Crystal record: CoPt3Si4 (I4mm)

CoPt3Si4 was modelled from NiSi (Pmmn) by replacing 75% of the Ni by Pt in an ordered pattern, then replacing Ni by Co.

Method
The geometry is from PBE (VASP, 450 eV cutoff) under symmetry constraints. Values from the machine-learned potential MACE-MPA-0 follow a separate relaxation.

Computing times, on virtual CPUs of a shared server
Method | k-points | One run
PBE (VASP) | 10×10×10 | 3 min on 1 CPU
revTPSS (VASP) | 10×10×10 | 9.5 min on 2 CPUs
MACE-MPA-0 | n/a | under 1 s on 1 CPU
One run is the wall time to compute the 8-atom cell from scratch, at fixed geometry with those k-points, plus any analysis of its bands, orbitals and charges, which differs between methods.

The density of states is a broadened average over interpolated bands, and can be 20% or more from the value at the Fermi level itself. The properties listed below are for a state with no moment on Co.

Structure
Tetragonal, I4mm (No. 107), with a = 4.744 Å, c = 9.921 Å
Si 2a (0, 0, 0.933), 2a (0, 0, 0.410), 4b (0, 1/2, 0.083)
Pt 2a (0, 0, 0.659), 4b (0, 1/2, 0.336)
Co 2a (0, 0, 0.160)

Properties
Property | PBE | MACE-MPA-0
Formation energy (eV/atom) | −0.552 | −0.540
Volume per atom (Å³) | 13.95 | 13.75
Bulk modulus (GPa) | n/a | 203
Density of states at E_F (states/eV per atom) | 0.19 | n/a

It has no band gap in PBE.

Stability
At 0 K, MACE-MPA-0 finds a vibration that is very soft or unstable.